Relaxed structures: GdVO4

The amount of Zr in GdVO4 was varied, by putting it in place of one V atom in cells of 36 and 24 atoms. In each cell the atoms and the lattice relaxed.

Zr substituting for V in GdVO4 (I41/amd), 16.7% Zr, spin-polarized, relaxed in PBEsol:
{"group": "I-4m2", "cell": {"a": 7.202, "c": 19.202}, "sites": [["Gd", "2b", 0, 0, 0.5], ["Gd", "2d", 0, 0.5, 0.75], ["Gd", "4e", 0, 0, 0.1695], ["Gd", "4f", 0, 0.5, 0.086], ["O", "8i", 0, 0.1816, 0.3912], ["O", "8i", 0, 0.1838, 0.7228], ["O", "8i", 0, 0.1949, 0.0691], ["O", "8i", 0, 0.3155, 0.1948], ["O", "8i", 0, 0.3175, 0.526], ["O", "8i", 0, 0.3178, 0.8595], ["V", "2c", 0, 0.5, 0.25], ["V", "4e", 0, 0, 0.3341], ["V", "4f", 0, 0.5, 0.5832], ["Zr", "2a", 0, 0, 0]]}

Zr substituting for V in GdVO4 (I41/amd), 16.7% Zr, spin-polarized, relaxed in r2SCAN:
{"group": "I-4m2", "cell": {"a": 7.238, "c": 19.365}, "sites": [["Gd", "2b", 0, 0, 0.5], ["Gd", "2d", 0, 0.5, 0.75], ["Gd", "4e", 0, 0, 0.1694], ["Gd", "4f", 0, 0.5, 0.0867], ["O", "8i", 0, 0.1806, 0.3905], ["O", "8i", 0, 0.1832, 0.7225], ["O", "8i", 0, 0.1944, 0.0688], ["O", "8i", 0, 0.3164, 0.1953], ["O", "8i", 0, 0.318, 0.5264], ["O", "8i", 0, 0.3185, 0.8602], ["V", "2c", 0, 0.5, 0.25], ["V", "4e", 0, 0, 0.3339], ["V", "4f", 0, 0.5, 0.583], ["Zr", "2a", 0, 0, 0]]}

Zr substituting for V in GdVO4 (I41/amd), 25% Zr, spin-polarized, relaxed in PBEsol:
{"group": "P-4m2", "cell": {"a": 7.214, "c": 6.458}, "sites": [["Gd", "1a", 0, 0, 0], ["Gd", "1c", 0.5, 0.5, 0.5], ["Gd", "2g", 0, 0.5, 0.7708], ["O", "4j", 0, 0.1958, 0.7068], ["O", "4j", 0, 0.3171, 0.1021], ["O", "4k", 0.1834, 0.5, 0.4374], ["O", "4k", 0.3182, 0.5, 0.8304], ["V", "1b", 0.5, 0.5, 0], ["V", "2g", 0, 0.5, 0.2694], ["Zr", "1d", 0, 0, 0.5]]}

Zr substituting for V in GdVO4 (I41/amd), 25% Zr, spin-polarized, relaxed in r2SCAN:
{"group": "P-4m2", "cell": {"a": 7.255, "c": 6.511}, "sites": [["Gd", "1a", 0, 0, 0], ["Gd", "1c", 0.5, 0.5, 0.5], ["Gd", "2g", 0, 0.5, 0.7732], ["O", "4j", 0, 0.1954, 0.7058], ["O", "4j", 0, 0.3179, 0.1049], ["O", "4k", 0.1827, 0.5, 0.4369], ["O", "4k", 0.3191, 0.5, 0.8319], ["V", "1b", 0.5, 0.5, 0], ["V", "2g", 0, 0.5, 0.271], ["Zr", "1d", 0, 0, 0.5]]}
